Relaxed structures: BeSe17

A second Be atom was put on Se sites at different distances from the first, in Be-doped Se. All runs used one cell of 18 atoms, in which the atoms and the lattice relaxed.

BeSe17 (P1), relaxed in rev-vdW-DF2 (VASP) (doubtful):
18
Lattice="5.8721 3.6486 0.3236 0.1023 -7.4704 -0.3351 -0.2596 -0.4767 -10.0511" pbc="T T T"
Se 1.259 -5.124 -10.074
Se 5.261 2.033 -9.76
Se 2.935 -1.12 -9.648
Se 2.916 -4.164 -8.551
Be 0.884 -1.126 -8.443
Se 4.733 -0.25 -8.075
Se 5.747 -3.476 -7.164
Se 1.436 -2.876 -7.042
Se 3.298 0.786 -6.438
Se 1.215 -5.198 -4.991
Se 5.316 2.576 -4.936
Se 3.3 -1.068 -4.842
Se 2.784 -4.088 -3.534
Se 0.832 0.073 -3.341
Se 4.676 -0.123 -3.044
Se 1.42 -2.988 -1.799
Se 5.319 -3.003 -1.546
Se 3.164 0.975 -1.46

BeSe8 (P1), close pair, relaxed in rev-vdW-DF2 (VASP):
18
Lattice="6.6188 3.9025 0.3948 -0.3878 -7.0708 -0.475 -0.2907 -0.6939 -10.1777" pbc="T T T"
Se 0.282 -5.863 -10.125
Se 3.1 -1.541 -9.958
Se 5.994 1.977 -9.844
Be 1.023 -0.939 -9.092
Se 1.637 -4.526 -8.648
Se 4.799 -0.991 -8.327
Se 0.64 -1.999 -7.199
Be 1.265 -5.764 -6.847
Se -0.513 -7.11 -6.506
Se 3.73 0.602 -6.396
Se 0.818 -4.723 -4.911
Se 3.971 -0.901 -4.523
Se 2.697 -3.753 -3.744
Se 1.106 -0.3 -3.379
Se 5.143 0.426 -2.859
Se 1.441 -2.491 -2.05
Se 5.533 -2.832 -1.917
Se 3.405 1.121 -1.36

BeSe8 (P1), close pair, relaxed in r2SCAN+D3(BJ) (VASP):
18
Lattice="6.8632 4.0885 0.4089 -0.5036 -7.23 -0.5471 -0.2722 -0.8302 -10.0107" pbc="T T T"
Se -0.006 -6.104 -9.97
Se 3.123 -1.475 -9.724
Be 0.942 -0.998 -8.919
Se 1.401 -4.81 -8.602
Se 4.849 -1.043 -8.174
Se 0.667 -2.068 -7.036
Be 1.221 -5.942 -6.722
Se -0.418 -7.452 -6.285
Se 3.82 0.658 -6.223
Se 0.72 -4.805 -4.875
Se 4.205 -0.796 -4.387
Se 2.693 -3.781 -4.093
Se 1.303 -0.308 -3.32
Se 5.253 0.501 -2.704
Se 1.743 -2.623 -2.288
Se 5.738 -3.042 -2.086
Se 3.5 1.187 -1.299
Se 6.688 2.75 0.246

BeSe8 (P1), close pair, relaxed in SCAN+rVV10 (VASP):
18
Lattice="6.8839 4.0785 0.4036 -0.5036 -7.2141 -0.54 -0.2714 -0.8204 -9.9827" pbc="T T T"
Se -0.019 -6.089 -9.936
Se 3.137 -1.445 -9.696
Be 0.953 -0.989 -8.897
Se 1.395 -4.784 -8.565
Se 4.861 -1.002 -8.128
Se 0.685 -2.096 -7.031
Be 1.221 -5.929 -6.699
Se -0.397 -7.449 -6.26
Se 3.827 0.668 -6.215
Se 0.723 -4.81 -4.845
Se 4.228 -0.795 -4.378
Se 2.703 -3.785 -4.07
Se 1.307 -0.306 -3.322
Se 5.271 0.51 -2.702
Se 1.726 -2.609 -2.27
Se 5.762 -3.026 -2.09
Se 3.505 1.203 -1.302
Se 6.723 2.736 0.235

BeSe8 (P1), middle pair, relaxed in rev-vdW-DF2 (VASP):
18
Lattice="5.7705 3.6397 0.7164 0.2477 -7.6934 -0.5023 -0.7742 -0.7095 -9.7618" pbc="T T T"
Se -0.532 -1.96 -9.781
Se 0.455 -5.119 -9.461
Se 2.71 -1.161 -9.068
Se 2.463 -4.415 -8.196
Be 4.347 -0.084 -8.065
Be 0.72 -1.223 -8.043
Se 5.36 -3.866 -6.802
Se 1.186 -2.941 -6.643
Se 3.279 0.534 -6.177
Se 0.846 -5.728 -4.844
Se 3.107 -1.353 -4.611
Se 4.772 2.076 -4.638
Se 2.548 -4.572 -3.526
Se 0.341 -0.081 -3.143
Se 4.443 -0.382 -2.776
Se 1.418 -3.195 -1.904
Se 3.074 0.939 -1.243
Se 4.95 -3.57 -0.879

BeSe8 (P1), middle pair, relaxed in r2SCAN+D3(BJ) (VASP):
18
Lattice="5.8464 3.6065 0.7832 0.4495 -7.9446 -0.5161 -0.8805 -0.735 -9.7337" pbc="T T T"
Se -0.551 -2.029 -9.75
Se 0.364 -5.244 -9.486
Se 2.731 -1.249 -9.021
Se 2.228 -4.622 -8.154
Be 0.736 -1.347 -8.02
Be 4.343 -0.154 -8.017
Se -0.122 -7.842 -7.51
Se 1.147 -3.096 -6.681
Se 3.321 0.47 -6.11
Se 1.042 -5.951 -4.673
Se 4.7 2.049 -4.68
Se 3.232 -1.384 -4.538
Se 2.672 -4.76 -3.412
Se 0.271 -0.042 -3.078
Se 4.548 -0.568 -2.76
Se 1.533 -3.356 -1.906
Se 3.296 0.789 -1.234
Se 5.32 -3.934 -0.77

BeSe8 (P1), far pair, relaxed in rev-vdW-DF2 (VASP) (doubtful):
18
Lattice="6.1723 3.9171 -0.1842 -0.3654 -7.2189 -0.2223 0.4617 -0.3258 -9.8872" pbc="T T T"
Se 3.617 -0.938 -9.744
Be 1.437 -0.903 -8.515
Se 3.728 -3.639 -8.441
Se 5.359 0.033 -8.326
Se 5.823 -3.029 -7.199
Se 1.951 -2.584 -7.128
Se 3.86 0.823 -6.567
Se 3.559 -1.079 -5.072
Se 1.23 -4.952 -5.044
Se 5.916 2.792 -5.022
Se 2.78 -3.74 -3.621
Se 1.111 0.358 -3.218
Se 4.796 -0.176 -3.125
Se 1.412 -2.602 -1.955
Be 5.799 -1.859 -1.895
Se 3.289 1.167 -1.56
Se 5.778 3.534 -0.502
Se 0.946 -4.463 -0.416
